Relaxed structures: Sc2Co3Ir3B4

Shear strain was applied to Sc2Co3Ir3B4 between [1-100] and [0001]. The strain is the decrease of the right angle between them, in hundredths of a radian. Only the atoms relaxed in the strained cells.

Sc2Co3Ir3B4 (P6/mmm), spin-polarized, relaxed in r2SCAN (VASP):
{"group": "P6/mmm", "cell": {"a": 5.291, "c": 5.795}, "sites": [["B", "4h", "1/3", "2/3", 0.2301], ["Co", "3f", 0, 0.5, 0], ["Ir", "3g", 0, 0.5, 0.5], ["Sc", "2e", 0, 0, 0.2492]]}

Sc2Co3Ir3B4 (P6/mmm), spin-polarized, relaxed in PBEsol (VASP):
{"group": "P6/mmm", "cell": {"a": 5.204, "c": 5.893}, "sites": [["B", "4h", "1/3", "2/3", 0.2306], ["Co", "3f", 0, 0.5, 0], ["Ir", "3g", 0, 0.5, 0.5], ["Sc", "2e", 0, 0, 0.2494]]}

Sc2Co3Ir3B4 (P6/mmm), +1.12% shear strain between [1-100] and [0001], spin-polarized, relaxed in r2SCAN (VASP):
{"group": "C2/m", "cell": {"a": 9.163, "b": 5.29, "c": 5.797, "beta": 90.64}, "sites": [["B", "4i", 0.1667, 0.5, 0.2301], ["B", "4i", 0.1667, 0.5, 0.7699], ["Co", "2b", 0, 0.5, 0], ["Co", "4e", 0.25, 0.25, 0], ["Ir", "2d", 0, 0.5, 0.5], ["Ir", "4f", 0.25, 0.25, 0.5], ["Sc", "4i", 0.0012, 0, 0.7508]]}

Sc2Co3Ir3B4 (P6/mmm), +1.12% shear strain between [1-100] and [0001], spin-polarized, relaxed in PBEsol (VASP):
{"group": "C2/m", "cell": {"a": 9.012, "b": 5.203, "c": 5.894, "beta": 90.64}, "sites": [["B", "4i", 0.1667, 0.5, 0.2306], ["B", "4i", 0.1667, 0.5, 0.7694], ["Co", "2b", 0, 0.5, 0], ["Co", "4e", 0.25, 0.25, 0], ["Ir", "2d", 0, 0.5, 0.5], ["Ir", "4f", 0.25, 0.25, 0.5], ["Sc", "4i", 0.0011, 0, 0.7506]]}

Sc2Co3Ir3B4 (P6/mmm), +2.25% shear strain between [1-100] and [0001], spin-polarized, relaxed in r2SCAN (VASP):
{"group": "C2/m", "cell": {"a": 9.163, "b": 5.29, "c": 5.797, "beta": 91.29}, "sites": [["B", "4i", 0.1668, 0.5, 0.2301], ["B", "4i", 0.1668, 0.5, 0.7699], ["Co", "2b", 0, 0.5, 0], ["Co", "4e", 0.25, 0.25, 0], ["Ir", "2d", 0, 0.5, 0.5], ["Ir", "4f", 0.25, 0.25, 0.5], ["Sc", "4i", 0.0025, 0, 0.7508]]}

Sc2Co3Ir3B4 (P6/mmm), +2.25% shear strain between [1-100] and [0001], spin-polarized, relaxed in PBEsol (VASP):
{"group": "C2/m", "cell": {"a": 9.013, "b": 5.203, "c": 5.895, "beta": 91.29}, "sites": [["B", "4i", 0.1667, 0.5, 0.2306], ["B", "4i", 0.1669, 0.5, 0.7694], ["Co", "2b", 0, 0.5, 0], ["Co", "4e", 0.25, 0.25, 0], ["Ir", "2d", 0, 0.5, 0.5], ["Ir", "4f", 0.25, 0.25, 0.5], ["Sc", "4i", 0.0022, 0, 0.7507]]}

Sc2Co3Ir3B4 (P6/mmm), +3.38% shear strain between [1-100] and [0001], spin-polarized, relaxed in r2SCAN (VASP):
{"group": "C2/m", "cell": {"a": 9.164, "b": 5.29, "c": 5.797, "beta": 91.94}, "sites": [["B", "4i", 0.1669, 0.5, 0.23], ["B", "4i", 0.1669, 0.5, 0.7699], ["Co", "2b", 0, 0.5, 0], ["Co", "4e", 0.25, 0.25, 0], ["Ir", "2d", 0, 0.5, 0.5], ["Ir", "4f", 0.25, 0.25, 0.5], ["Sc", "4i", 0.0037, 0, 0.7508]]}

Sc2Co3Ir3B4 (P6/mmm), +3.38% shear strain between [1-100] and [0001], spin-polarized, relaxed in PBEsol (VASP):
{"group": "C2/m", "cell": {"a": 9.013, "b": 5.203, "c": 5.895, "beta": 91.94}, "sites": [["B", "4i", 0.1668, 0.5, 0.2306], ["B", "4i", 0.1671, 0.5, 0.7694], ["Co", "2b", 0, 0.5, 0], ["Co", "4e", 0.25, 0.25, 0], ["Ir", "2d", 0, 0.5, 0.5], ["Ir", "4f", 0.25, 0.25, 0.5], ["Sc", "4i", 0.0032, 0, 0.7507]]}
